Ga4PBiSb2 (Pmm2)

This crystal was modelled from Ga4PAsSb2 (Pmm2; itself made from GaAs by substitution) by replacing As by Bi.

We optimised the atoms and lattice with plane-wave r2SCAN in our DFT code, keeping the symmetry. We then ran mTASK (VASP) on the result. For comparison we relaxed it with PBEsol (our DFT code) and the machine-learned potential SevenNet-0.

Computing times, on virtual CPUs of a shared AMD EPYC server
Method | k-points | One run
r2SCAN (our DFT code) | 8×4×6 | 2.1 min on 1 CPU
PBEsol (our DFT code) | 8×4×6 | 88 s on 1 CPU
revTPSS (VASP) | 8×4×6 | not given
mTASK (VASP) | 8×4×6 | not given
HSE06 (our DFT code) | 8×4×6 | 95 s on 6 CPUs
HISS+SOC (our DFT code) | 8×4×6 | 5.4 min on 16 CPUs
SevenNet-0 | n/a | under 1 s on 1 CPU
One run is the wall time to compute the 8-atom cell from scratch, at fixed geometry with those k-points, plus any analysis of its bands, orbitals and charges, which differs between methods.

Spin-orbit coupling is left out of the properties listed below, though the crystal holds Bi and Sb. The formation energy's elemental references include orthorhombic P. mTASK is a more strongly nonlocal form of the meta-GGA TASK, made for the gaps of low-dimensional materials. The density of states is a broadened average over interpolated bands, and can be 20% or more from the value at the Fermi level itself.

Orthorhombic, Pmm2 (No. 25), with a = 4.248 Å, b = 8.531 Å, c = 5.995 Å
P 1b (0, 1/2, 0.249)
Ga 2g (0, 0.277, 0.010), 1d (1/2, 1/2, 0.461), 1c (1/2, 0, 0.524)
Bi 1a (0, 0, 0.247)
Sb 2h (1/2, 0.264, 0.749)

At 0 K, r2SCAN finds no imaginary vibration at the zone centre.

Band gap (eV): r2SCAN gives 0.00, PBEsol gives 0.00, mTASK gives 0.11
Formation energy (eV/atom): r2SCAN gives −0.206, PBEsol gives −0.109, SevenNet-0 gives −0.131
Volume per atom (Å³): r2SCAN gives 27.15, PBEsol gives 26.87, SevenNet-0 gives 28.18
Bulk modulus (GPa): PBEsol gives 54, SevenNet-0 gives 42
Density of states at E_F (states/eV per atom): r2SCAN gives 0.02, PBEsol gives 0.04
Shear modulus (GPa): PBEsol gives 31, SevenNet-0 gives 16
Debye temperature from elasticity (K): PBEsol gives 254, SevenNet-0 gives 182
Highest phonon at Γ (cm⁻¹): r2SCAN gives 331, PBEsol gives 327, SevenNet-0 gives 288

It has no band gap in r2SCAN.